Crystal record: H2TeAsF5 (P21)

H2TeAsF5 was derived from H2TeNF5 (P21) by replacing N by As.

Structure relaxed by r2SCAN+D3(BJ) in the program VASP. Also run on that structure: G0W0@PBE (VASP).

Computing times, on virtual CPUs of a shared Intel Xeon server
Method | k-points | One run
r2SCAN+D3(BJ) (VASP) | 5×3×5 | not given
r2SCAN+D3(BJ) (GPAW) | 5×3×5 | 22 min on 8 CPUs
MS2 (VASP) | 5×3×5 | not given
mBEEF (VASP) | 5×3×5 | not given
HSE06+D3(BJ) (VASP) | 3×2×3 | not given
G0W0@PBE (VASP) | 3×2×3 | not given
evGW@r2SCAN (VASP) | 2×2×2 | not given
G0W0+BSE (VASP) | 4×2×4 | not given
One run is the wall time to compute the 18-atom cell from scratch, at fixed geometry with those k-points, plus any analysis of its bands, orbitals and charges, which differs between methods. The time of a method with +BSE in its name includes its semilocal bands and screening, but not the run whose gap it borrows.

An atom moved by 2.2 Å as the cell relaxed, so its bonds may not be those that it was built with. The cell's proportions changed by 97% as it relaxed. Relaxed with r2SCAN+D3(BJ) (GPAW) in place of r2SCAN+D3(BJ) (VASP), this cell has proportions that differ by 3%, so its geometry is uncertain. The G0W0@PBE gap is rough, as its basis and k-mesh aren't fully converged. Spin-orbit coupling is left out of the properties listed below, though the crystal holds Te.

data_H2TeAsF5
_symmetry_space_group_name_H-M 'P21'
_symmetry_Int_Tables_number 4
_cell_length_a 5.422
_cell_length_b 6.904
_cell_length_c 7.57
_cell_angle_alpha 90
_cell_angle_beta 97.16
_cell_angle_gamma 90
loop_
_atom_site_label
_atom_site_fract_x
_atom_site_fract_y
_atom_site_fract_z
H1 0.3927 0.4429 0.6272
H2 0.2616 0.905 0.4884
As1 0.4682 0.3528 0.4594
F1 0.0601 0.1648 0.6426
F2 0.0154 0.4472 0.8353
F3 0.6886 0.6766 0.0283
F4 0.9528 0.3845 0.1599
F5 0.5783 0.1041 0.6549
Te1 0.0217 0.6636 0.1244

Method | Band gap (eV) | Formation energy (eV/atom) | Volume per atom (Å³) | Harmonic-mean electron mass (m_e)
r2SCAN+D3(BJ) | 3.43 | −1.514 | 15.62 | 1.020
G0W0@PBE | 6.12 | n/a | n/a | n/a

In r2SCAN+D3(BJ) the conduction edge is mainly As p and Te p. In GPAW, r2SCAN+D3(BJ) gives a volume per atom of 14.48 Å³. evGW@r2SCAN tends to overestimate gaps. The self-consistent evGW@r2SCAN in the program VASP gives a band gap of 7.23 eV. Local-orbital LDA in the program SIESTA disagrees on the volume per atom, giving 13.71 Å³. The hybrid M05 in the program VASP has no result, as it failed a test of convergence. The machine-learned potential SevenNet-0+D3(BJ) has no result, as it relaxes the crystal to another structure. Excitons were added by the Bethe-Salpeter equation (G0W0+BSE, in VASP), on r2SCAN bands moved rigidly to the gap of G0W0@PBE. In tests, such excitons' binding energies lay 10 to 90% above those of published calculations. The ions are held still. In a polar crystal their screening weakens the real binding, at times severalfold if it is well under 1 eV. The equation's k-mesh and limited bands can put its refractive index 5% off, or 10% near the absorption edge. Too narrow a borrowed gap puts the excitons too low by as much, and an index too high. In G0W0+BSE, the lowest direct exciton's binding energy is 1.97 eV, the lowest bright exciton's energy is 4.90 eV and the mean refractive index at 589 nm is 1.62. The binding energy counts from the smallest direct gap, and that exciton is dark or weak.